Relaxed structures: Rb2BrI

In Rb2BrI, one I atom in 8 was replaced by S or Se. All runs used one cell of 32 atoms, in which the atoms and the lattice relaxed.

S substituting for I in Rb2BrI (P4/mmm), 1 in 8, spin-polarized, relaxed in PBEsol (GPAW):
{"group": "I4/mmm", "cell": {"a": 14.096, "c": 14.115}, "sites": [["Br", "16n", 0, 0.2493, 0.2513], ["I", "2a", 0, 0, 0], ["I", "4c", 0, 0.5, 0], ["I", "8h", 0.2494, 0.2494, 0.5], ["Rb", "4d", 0, 0.5, 0.25], ["Rb", "4e", 0, 0, 0.259], ["Rb", "8f", 0.25, 0.25, 0.25], ["Rb", "8i", 0, 0.2498, 0], ["Rb", "8j", 0, 0.2408, 0.5], ["S", "2b", 0, 0, 0.5]]}

Se substituting for I in Rb2BrI (P4/mmm), 1 in 8, spin-polarized, relaxed in PBEsol (GPAW):
{"group": "I4/mmm", "cell": {"a": 14.13, "c": 14.137}, "sites": [["Br", "16n", 0, 0.2496, 0.2506], ["I", "2a", 0, 0, 0], ["I", "4c", 0, 0.5, 0], ["I", "8h", 0.2497, 0.2497, 0.5], ["Rb", "4d", 0, 0.5, 0.25], ["Rb", "4e", 0, 0, 0.2551], ["Rb", "8f", 0.25, 0.25, 0.25], ["Rb", "8i", 0, 0.2499, 0], ["Rb", "8j", 0, 0.2447, 0.5], ["Se", "2b", 0, 0, 0.5]]}
